Crystal record: Ba2Mn3Fe12Ga2 (R-3m)

The starting structure is that of Ce2Fe15Ga2 (R-3m), with the Fe on one of its sites replaced by Mn, and Ce replaced by Ba.

VASP relaxed the atoms and the lattice in PBE, with PBE PAW potentials (Mn_pv, Fe_pv, Ga_d, Ba_sv_GW), a 520 eV cutoff, Gaussian smearing of 0.1 eV and 4×4×4 k-points along the computed cell's own vectors. The spins are collinear and spin–orbit coupling is left out, so no moment has an orbital part. An atom's moment is the part within a sphere round it, so the atoms' moments needn't add up to the cell's. In a test, such moments on V to Ni lay typically 0.2 to 0.4 μB from measured ordered moments.

Computing times, on virtual CPUs of a shared server
Method | k-points | Work | Runs | Total CPU time
PBE (VASP) | 4×4×4 | 1 cell of 19 atoms, relaxed | 4 | 3.7 h
A total includes any relaxation, mostly from another method's geometry, and further runs for band edges, spin states, other properties or references, whose cells and meshes can differ.

The PBE formation energy is against the pure elements, each relaxed by the same method, and has no fitted corrections. In a test on known compounds, such values lay typically 0.05 eV per atom from measured enthalpies, and over 0.18 in one case of ten.

The crystal is trigonal, R-3m (No. 166, hexagonal axes), with a = 8.778 Å, c = 12.346 Å. These and the sites are of the conventional cell, and the computed one has 19 atoms.

Element | Site | Position | Spin moment in PBE (μB)
Mn | 9d | 0, 1/2, 1/2 | 0.96
Fe | 18f | 0, 0.2755, 0 | 1.92
Fe | 18h | 0.1589, 0.3178, 0.1785 | 2.15
Ga | 6c | 0, 0, 0.1041 | −0.11
Ba | 6c | 0, 0, 0.3565 | −0.04

Net spin moment of the 19-atom cell: PBE gives 26.55 μB
Formation energy: PBE gives 0.307 eV/atom
Volume: PBE gives 14.45 Å³ per atom

In PBE the state given has parallel spins, and no gap or one of under 0.1 eV. Its spins started with sizes of 4 μB on Mn and 3 μB on Fe. The crystal was relaxed from a start with parallel spins. No other order was tried, so the true one is left open. The relaxation kept the symmetry of the atoms and their starting spins. Any distortions of under 0.02 Å were then averaged out.

As the formation energy is positive, the crystal is unstable against its elements in this method.